HfIrGe2 (P4/nmm)

This crystal was derived from HfCoGe2 (P4/nmm) by replacing Co by Ir.

Method
The DFT code relaxed the cell in r2SCAN, with the DFT code's soft PAW datasets, plane waves to 500 eV, Gaussian smearing of 0.1 eV. A copy was also relaxed with the hybrid HSE06, PBEsol and the machine-learned potential PET-OMat-S.

Computing times, on virtual CPUs of a shared AMD EPYC server
Method | k-points | One run
r2SCAN | 10×10×4 | 62 s on 1 CPU
PBEsol | 10×10×4 | 46 s on 1 CPU
r2SCAN (second run) | 10×10×4 | 54 s on 1 CPU
HSE06 | 8×8×3 | 48 s on 6 CPUs
PET-OMat-S | n/a | under 1 s on 1 CPU
One run is the wall time to compute the 8-atom cell from scratch, at fixed geometry with those k-points, plus any analysis of its bands, orbitals and charges, which differs between methods.

HSE06 tends to make a metal's bands too wide and its moments too large, so a GGA is often nearer to measurement. The density of states is a broadened average over interpolated bands, and can be 20% or more from the value at the Fermi level itself.

Structure
The crystal is tetragonal (P4/nmm). Its primitive cell in POSCAR format:
HfIrGe2
1.0
0 -2.7882 2.7882
0 2.7882 2.7882
-8.7588 0 0
Ir Ge Hf
2 4 2
Direct
0 0 0
0.5 0.5 0
0 0 0.5
0.5 0.5 0.5
0.5 0 0.8208
0 0.5 0.1792
0.5 0 0.2531
0 0.5 0.7469

Stability
At 0 K, r2SCAN finds no imaginary vibration at the zone centre.

Properties
Property | Method and value
Formation energy (eV/atom) | r2SCAN gives −0.538, HSE06 gives −0.622, PBEsol gives −0.580, PET-OMat-S gives −0.517
Volume per atom (Å³) | r2SCAN gives 17.02, HSE06 gives 16.97, PBEsol gives 16.68, PET-OMat-S gives 17.27
Bulk modulus (GPa) | HSE06 gives 148, PBEsol gives 148, PET-OMat-S gives 130
Density of states at E_F (states/eV per atom) | r2SCAN gives 0.33, HSE06 gives 0.30, PBEsol gives 0.39
Shear modulus (GPa) | HSE06 gives 89, PBEsol gives 84, PET-OMat-S gives 66
Debye temperature from elasticity (K) | HSE06 gives 341, PBEsol gives 331, PET-OMat-S gives 295
Highest phonon at Γ (cm⁻¹) | r2SCAN gives 241, HSE06 gives 245, PBEsol gives 238, PET-OMat-S gives 222

It has no band gap in r2SCAN, and the states at the Fermi level are mainly Hf d, Ge p and Ir d. It has none in HSE06 either.